Relaxed structures: WMo3S8

A uniaxial stress strained WMo3S8 along [001]. Positive strain is tensile. Indices refer to the conventional cell of the ordered crystal (Imm2). On the hexagonal axes of the simpler crystal in which Mo and W aren't told apart, [001] is of the type <10-10>. The atoms and the rest of the lattice relaxed, so that the only stress is the imposed one.

WMo3S8 (Imm2), -1% uniaxial strain along [001], relaxed in r2SCAN+D3(BJ) (VASP):
{"group": "Imm2", "cell": {"a": 3.177, "b": 24.706, "c": 5.436}, "sites": [["Mo", "2b", 0, 0.5, 0.3325], ["Mo", "4d", 0, 0.25, 0.6665], ["S", "4d", 0, 0.0632, 0.6671], ["S", "4d", 0, 0.187, 0.3326], ["S", "4d", 0, 0.313, 0.3325], ["S", "4d", 0, 0.4369, 0.6678], ["W", "2a", 0, 0, 0.3345]]}

WMo3S8 (Imm2), -1% uniaxial strain along [001], relaxed in rev-vdW-DF2 (VASP):
{"group": "Imm2", "cell": {"a": 3.176, "b": 24.718, "c": 5.434}, "sites": [["Mo", "2b", 0, 0.5, 0.3326], ["Mo", "4d", 0, 0.25, 0.6666], ["S", "4d", 0, 0.0638, 0.6674], ["S", "4d", 0, 0.1864, 0.3326], ["S", "4d", 0, 0.3136, 0.3325], ["S", "4d", 0, 0.4362, 0.6675], ["W", "2a", 0, 0, 0.3343]]}

WMo3S8 (Imm2), -2% uniaxial strain along [001], relaxed in r2SCAN+D3(BJ) (VASP):
{"group": "Imm2", "cell": {"a": 3.186, "b": 24.739, "c": 5.381}, "sites": [["Mo", "2b", 0, 0.5, 0.333], ["Mo", "4d", 0, 0.25, 0.6662], ["S", "4d", 0, 0.0633, 0.6683], ["S", "4d", 0, 0.1869, 0.3314], ["S", "4d", 0, 0.3131, 0.3314], ["S", "4d", 0, 0.4368, 0.6689], ["W", "2a", 0, 0, 0.3347]]}

WMo3S8 (Imm2), -2% uniaxial strain along [001], relaxed in rev-vdW-DF2 (VASP):
{"group": "Imm2", "cell": {"a": 3.184, "b": 24.754, "c": 5.379}, "sites": [["Mo", "2b", 0, 0.5, 0.3328], ["Mo", "4d", 0, 0.25, 0.6665], ["S", "4d", 0, 0.0639, 0.6684], ["S", "4d", 0, 0.1863, 0.3316], ["S", "4d", 0, 0.3137, 0.3315], ["S", "4d", 0, 0.4361, 0.6684], ["W", "2a", 0, 0, 0.3343]]}

WMo3S8 (Imm2), -3% uniaxial strain along [001], relaxed in r2SCAN+D3(BJ) (VASP):
{"group": "Imm2", "cell": {"a": 3.195, "b": 24.771, "c": 5.327}, "sites": [["Mo", "2b", 0, 0.5, 0.3334], ["Mo", "4d", 0, 0.25, 0.6659], ["S", "4d", 0, 0.0633, 0.6696], ["S", "4d", 0, 0.1868, 0.3303], ["S", "4d", 0, 0.3132, 0.3302], ["S", "4d", 0, 0.4367, 0.6699], ["W", "2a", 0, 0, 0.3349]]}

WMo3S8 (Imm2), -3% uniaxial strain along [001], relaxed in rev-vdW-DF2 (VASP):
{"group": "Imm2", "cell": {"a": 3.193, "b": 24.789, "c": 5.324}, "sites": [["Mo", "2b", 0, 0.5, 0.333], ["Mo", "4d", 0, 0.25, 0.6664], ["S", "4d", 0, 0.0639, 0.6695], ["S", "4d", 0, 0.1863, 0.3306], ["S", "4d", 0, 0.3137, 0.3306], ["S", "4d", 0, 0.4361, 0.6693], ["W", "2a", 0, 0, 0.3343]]}

WMo3S8 (Imm2), -3% uniaxial strain along [001], other dimensions held, relaxed in r2SCAN+D3(BJ) (VASP):
{"group": "Imm2", "cell": {"a": 3.169, "b": 24.679, "c": 5.327}, "sites": [["Mo", "2b", 0, 0.5, 0.3331], ["Mo", "4d", 0, 0.25, 0.6661], ["S", "4d", 0, 0.0637, 0.6689], ["S", "4d", 0, 0.1864, 0.331], ["S", "4d", 0, 0.3135, 0.3309], ["S", "4d", 0, 0.4363, 0.6692], ["W", "2a", 0, 0, 0.3347]]}

WMo3S8 (Imm2), -3% uniaxial strain along [001], other dimensions held, relaxed in rev-vdW-DF2 (VASP):
{"group": "Imm2", "cell": {"a": 3.168, "b": 24.685, "c": 5.324}, "sites": [["Mo", "2b", 0, 0.5, 0.333], ["Mo", "4d", 0, 0.25, 0.6663], ["S", "4d", 0, 0.0644, 0.6691], ["S", "4d", 0, 0.1858, 0.3311], ["S", "4d", 0, 0.3142, 0.331], ["S", "4d", 0, 0.4356, 0.6688], ["W", "2a", 0, 0, 0.3344]]}
